Monoclinic Re4Se3Te5 from first principles

Re4Se3Te5 was built from Mo4Se3Te5 (Cm; itself made from MoTe2 by substitution) by replacing Mo by Re.

We optimised the atoms and lattice with plane-wave r2SCAN+rVV10 in VASP, keeping the symmetry. For comparison we relaxed it with rev-vdW-DF2 (VASP).

Computing times, on virtual CPUs of a shared Intel Xeon server
Method | k-points | One run
r2SCAN+rVV10 (VASP) | 9×6×9 | 5.6 min on 16 CPUs
rev-vdW-DF2 (VASP) | 9×6×9 | 5.1 min on 8 CPUs
HSE06 (VASP) | 5×3×5 | 46 min on 16 CPUs
One run is the wall time to compute the 12-atom cell from scratch, at fixed geometry with those k-points, plus any analysis of its bands, orbitals and charges, which differs between methods.

A machine-learned potential finds that this structure, once disturbed, distorts and gains at least 33 meV per atom. The density of states is a broadened average over interpolated bands, and can be 20% or more from the value at the Fermi level itself.

Property | Method and value
Formation energy (eV/atom) | r2SCAN+rVV10 gives −0.065, rev-vdW-DF2 gives −0.020
Volume per atom (Å³) | r2SCAN+rVV10 gives 23.46, rev-vdW-DF2 gives 23.27
Density of states within 0.4 eV of E_F (states/eV per atom) | r2SCAN+rVV10 gives 0.32, rev-vdW-DF2 gives 0.35

It has no band gap in r2SCAN+rVV10, and the states at the Fermi level are mainly Re d.

The crystal is monoclinic (Cm). Its primitive cell in fractional coordinates:
a, b, c = 3.292, 6.215, 14.203 Å; α, β, γ = 77.28°, 96.66°, 90°
Se 0.3089 0.3566 0.6177
Se 0.6921 0.6412 0.3841
Se 0.439 0.2271 0.8781
Re 0.6275 0.9822 0.255
Re 0.374 0.0161 0.748
Re 0.1282 0.5923 0.2564
Re 0.8737 0.4047 0.7474
Te 0.8168 0.8324 0.6336
Te 0.071 0.2818 0.1421
Te 0.185 0.1637 0.3699
Te 0.9304 0.7164 0.8609
Te 0.5534 0.7855 0.1069